Relaxed structures: C10H6O6

Hydrostatic pressure was applied to C10H6O6. The atoms and the lattice relaxed at each pressure.

C10H6O6 (C2/c), at 0.5 GPa, relaxed in r2SCAN+D3(BJ) (doubtful: two programs disagree under rVV10):
{"group": "C2/c", "cell": {"a": 12.764, "b": 6.574, "c": 10.015, "beta": 97.16}, "sites": [["C", "8f", 0.0459, 0.4216, 0.7158], ["C", "8f", 0.0531, 0.2391, 0.0895], ["C", "8f", 0.0926, 0.4354, 0.1414], ["C", "8f", 0.1871, 0.4747, 0.6064], ["C", "8f", 0.191, 0.2846, 0.6584], ["H", "8f", 0.0646, 0.0601, 0.4391], ["H", "8f", 0.2428, 0.4537, 0.049], ["H", "8f", 0.2451, 0.1599, 0.657], ["O", "8f", 0.043, 0.1905, 0.3895], ["O", "8f", 0.1054, 0.2492, 0.7243], ["O", "8f", 0.108, 0.1312, 0.0248]]}

C10H6O6 (C2/c), at 0.5 GPa, relaxed in rVV10 (doubtful: two programs disagree under rVV10):
{"group": "C2/c", "cell": {"a": 12.829, "b": 6.583, "c": 10.034, "beta": 96.72}, "sites": [["C", "8f", 0.0463, 0.4177, 0.716], ["C", "8f", 0.054, 0.2423, 0.0889], ["C", "8f", 0.0933, 0.4392, 0.1408], ["C", "8f", 0.1885, 0.4714, 0.6065], ["C", "8f", 0.193, 0.2811, 0.6596], ["H", "8f", 0.0649, 0.0623, 0.439], ["H", "8f", 0.2444, 0.4563, 0.0487], ["H", "8f", 0.2479, 0.1568, 0.659], ["O", "8f", 0.0432, 0.1944, 0.39], ["O", "8f", 0.1068, 0.2444, 0.7263], ["O", "8f", 0.1095, 0.1323, 0.0243]]}

C10H6O6 (C2/c), at 1 GPa, relaxed in r2SCAN+D3(BJ) (doubtful: two programs disagree under rVV10):
{"group": "C2/c", "cell": {"a": 12.63, "b": 6.526, "c": 9.946, "beta": 97.68}, "sites": [["C", "8f", 0.0463, 0.4164, 0.7158], ["C", "8f", 0.0532, 0.2411, 0.0896], ["C", "8f", 0.0931, 0.439, 0.1415], ["C", "8f", 0.1885, 0.471, 0.6065], ["C", "8f", 0.1927, 0.2793, 0.6583], ["H", "8f", 0.0652, 0.0593, 0.439], ["H", "8f", 0.2444, 0.456, 0.0491], ["H", "8f", 0.2475, 0.154, 0.6567], ["O", "8f", 0.0435, 0.1912, 0.3892], ["O", "8f", 0.1065, 0.243, 0.7243], ["O", "8f", 0.1085, 0.1331, 0.0244]]}

C10H6O6 (C2/c), at 1 GPa, relaxed in rVV10 (doubtful: two programs disagree under rVV10):
{"group": "C2/c", "cell": {"a": 12.71, "b": 6.53, "c": 9.973, "beta": 97.18}, "sites": [["C", "8f", 0.0466, 0.412, 0.716], ["C", "8f", 0.0541, 0.2445, 0.0891], ["C", "8f", 0.0937, 0.4431, 0.141], ["C", "8f", 0.1896, 0.4672, 0.6064], ["C", "8f", 0.1944, 0.275, 0.6591], ["H", "8f", 0.0653, 0.0612, 0.4385], ["H", "8f", 0.2457, 0.4589, 0.0488], ["H", "8f", 0.2498, 0.1498, 0.658], ["O", "8f", 0.0436, 0.1949, 0.3894], ["O", "8f", 0.1076, 0.2373, 0.7259], ["O", "8f", 0.1098, 0.1345, 0.0237]]}
